Crystal record: Sc4NO3 (Pm-3m)

The starting structure is a calculated one from the Alexandria database (agm003555760).

How was it computed?
Structure relaxed by r2SCAN in our DFT code. Relaxed separately: the hybrid HSE06 (our DFT code) and PBEsol (our DFT code).

Computing times, on virtual CPUs of a shared AMD EPYC server
Method | k-points | One run
r2SCAN (our DFT code) | 9×9×9 | 24 s on 1 CPU
PBEsol (our DFT code) | 9×9×9 | 12 s on 1 CPU
OFR2 (VASP) | 9×9×9 | not given
TPSS (VASP) | 9×9×9 | not given
HSE06 (our DFT code) | 7×7×7 | 37 s on 4 CPUs
HSE12s+SOC (our DFT code) | 7×7×7 | 84 s on 12 CPUs
One run is the wall time to compute the 8-atom cell from scratch, at fixed geometry with those k-points, plus any analysis of its bands, orbitals and charges, which differs between methods.

The resistivity is only the part that phonons cause in a perfect, ordered crystal, by the Boltzmann equation with harmonic phonons and no thermal expansion. In tests, half of 74 compounds measured 1.1 to 2 times r2SCAN's value, or 1.2 to 2.1 times PBEsol's, in part from their defects. A quarter measured more, carbides often several times as much, and a few about a third less than was computed. Oxides are less sure: in IrO₂, both functionals give only about a quarter of a clean crystal's value. HSE06 tends to make a metal's bands too wide and its moments too large, so a GGA is often nearer to measurement. The density of states is a broadened average over interpolated bands, and can be 20% or more from the value at the Fermi level itself.

What does the calculation predict?
Formation energy (eV/atom): r2SCAN gives −2.965, HSE06 gives −2.792, PBEsol gives −2.870
Volume per atom (Å³): r2SCAN gives 11.04, HSE06 gives 10.95, PBEsol gives 10.81
Resistivity from phonons at 300 K (mean over directions), in μΩ cm: r2SCAN gives 16.8, PBEsol gives 14.5
Bulk modulus (GPa): HSE06 gives 203, PBEsol gives 202
Density of states at E_F (states/eV per atom): r2SCAN gives 0.32, HSE06 gives 0.25, PBEsol gives 0.31

It has no band gap in r2SCAN, and the states at the Fermi level are mainly Sc d. It has none in HSE06 or HSE12s+SOC either.

What is known of its stability?
At 0 K, r2SCAN finds no imaginary vibration in a supercell of 216 atoms.

Where are the atoms?
The crystal is cubic (Pm-3m). Its primitive cell in fractional coordinates:
a, b, c = 4.454, 4.454, 4.454 Å; α, β, γ = 90°, 90°, 90°
N 0.5 0.5 0.5
O 0.5 0 0
O 0 0.5 0
O 0 0 0.5
Sc 0 0 0
Sc 0 0.5 0.5
Sc 0.5 0 0.5
Sc 0.5 0.5 0